Relaxed structures: GeSc2Te4

Films of GeSc2Te4 with (100) faces were cut to different thicknesses. Each has the bulk's composition, and bare surfaces. Indices refer to the conventional cell of the ordered crystal (I-4m2). The in-plane lattice was held at the bulk's, and all atoms relaxed.

GeSc2Te4 (I-4m2), relaxed in r2SCAN (VASP):
{"group": "I-4m2", "cell": {"a": 5.911, "c": 11.711}, "sites": [["Ge", "2a", 0, 0, 0], ["Sc", "2b", 0, 0, 0.5], ["Sc", "2d", 0, 0.5, 0.75], ["Te", "4e", 0, 0, 0.2534], ["Te", "4f", 0, 0.5, 0.501]]}

The (100) surface of GeSc2Te4 (I-4m2), 5.9 Å film, relaxed in r2SCAN (VASP):
14
Lattice="5.9111 0 0 0 11.7107 0 0 0 15.9409" pbc="T T F"
Te 2.956 2.709 6.084
Te 0 5.705 6.177
Te 2.956 8.924 6.385
Ge 2.956 6.126 6.476
Te 0 11.706 6.745
Sc 0 2.871 6.786
Sc 2.956 0.02 6.978
Sc 0 5.875 8.962
Te 2.956 5.85 9.196
Sc 2.956 8.727 9.155
Ge 0 0.27 9.465
Te 0 3.068 9.556
Te 2.956 11.56 9.764
Te 0 8.565 9.857

The (100) surface of GeSc2Te4 (I-4m2), 5.9 Å film, relaxed in PBEsol (GPAW):
14
Lattice="5.8154 0 0 0 11.5095 0 0 0 15.9409" pbc="T T F"
Te 2.908 2.758 6.146
Te 0 5.638 6.208
Te 2.908 8.765 6.407
Ge 2.908 5.907 6.547
Te 0 11.48 6.678
Sc 0 2.826 6.803
Sc 2.908 0.032 6.972
Sc 0 5.786 8.969
Sc 2.908 8.581 9.138
Te 2.908 5.725 9.262
Ge 0 0.152 9.393
Te 0 3.01 9.534
Te 2.908 11.393 9.733
Te 0 8.512 9.794

The (100) surface of GeSc2Te4 (I-4m2), 8.8 Å film, relaxed in r2SCAN (VASP):
21
Lattice="5.9111 0 0 0 11.7107 0 0 0 18.8818" pbc="T T F"
Te 2.956 2.781 5.971
Te 0 0.014 6.402
Te 0 5.717 6.491
Te 2.956 8.921 6.518
Sc 2.956 0.043 6.607
Sc 0 2.877 6.657
Ge 2.956 6.257 6.666
Te 2.956 0.024 9.441
Te 0 2.867 9.441
Sc 0 5.783 9.441
Te 2.956 5.808 9.441
Te 0 8.665 9.441
Sc 2.956 8.76 9.441
Ge 0 11.484 9.441
Sc 0 2.877 12.225
Ge 2.956 6.257 12.216
Sc 2.956 0.043 12.275
Te 0 5.717 12.391
Te 2.956 8.921 12.364
Te 0 0.014 12.48
Te 2.956 2.781 12.91

The (100) surface of GeSc2Te4 (I-4m2), 8.8 Å film, relaxed in PBEsol (GPAW):
21
Lattice="5.8154 0 0 0 11.5095 0 0 0 18.8818" pbc="T T F"
Te 2.908 2.825 6.087
Te 0 11.497 6.449
Te 0 5.638 6.521
Sc 2.908 0.06 6.648
Te 2.908 8.776 6.572
Sc 0 2.827 6.692
Ge 2.908 6.074 6.698
Te 2.908 0.05 9.441
Te 0 2.787 9.441
Te 2.908 5.642 9.441
Sc 0 5.688 9.441
Te 0 8.5 9.441
Sc 2.908 8.588 9.441
Ge 0 11.325 9.441
Sc 2.908 0.06 12.234
Sc 0 2.827 12.189
Ge 2.908 6.074 12.184
Te 2.908 8.776 12.31
Te 0 5.638 12.361
Te 0 11.497 12.432
Te 2.908 2.825 12.795
